Computed properties of Mg5PrY2 (I4/mmm)

This crystal was modelled from Mg5LaY2 (I4/mmm) by replacing La by Pr.

How was it computed?
Structure relaxed by PBEsol in the program VASP. Also run on that structure: MS-B86bl (VASP). Relaxed separately: the machine-learned potential SevenNet-0.

Computing times, on virtual CPUs of a shared AMD EPYC server
Method | k-points | One run
PBEsol (VASP) | 7×7×7 | 2.5 min on 16 CPUs
MS-B86bl (VASP) | 7×7×7 | 8.7 min on 8 CPUs
SevenNet-0 | n/a | under 1 s on 1 CPU
One run is the wall time to compute the 8-atom cell from scratch, at fixed geometry with those k-points, plus any analysis of its bands, orbitals and charges, which differs between methods.

PBEsol: Without U the 4f levels lie too near the Fermi level. MS-B86bl: Without U the 4f levels lie too near the Fermi level. MS-B86bl is a meta-GGA “made simple”, meant for molecules on metals. The density of states is a broadened average over interpolated bands, and can be 20% or more from the value at the Fermi level itself. The spins were started parallel, and another order may lie lower.

Where are the atoms?
The crystal is tetragonal, I4/mmm (No. 139), with a = 5.267 Å, c = 14.818 Å. Its sites are Mg 2b (0, 0, 1/2), 8g (0, 1/2, 0.1214); Y 4e (0, 0, 0.2590); Pr 2a (0, 0, 0).

What is known of its stability?
At 0 K, SevenNet-0 finds no imaginary vibration in a supercell of 64 atoms.

What does the calculation predict?
Property | PBEsol | SevenNet-0 | MS-B86bl
Formation energy (eV/atom) | −0.037 | −0.088 | n/a
Spin moment per atom (μB) | 0.32 | n/a | 0.28
Volume per atom (Å³) | 25.69 | 26.91 | n/a
Bulk modulus (GPa) | n/a | 41 | n/a
Density of states at E_F (states/eV per atom) | 2.52 | n/a | 1.01

It has no band gap in PBEsol, and the states at the Fermi level are mainly Pr f.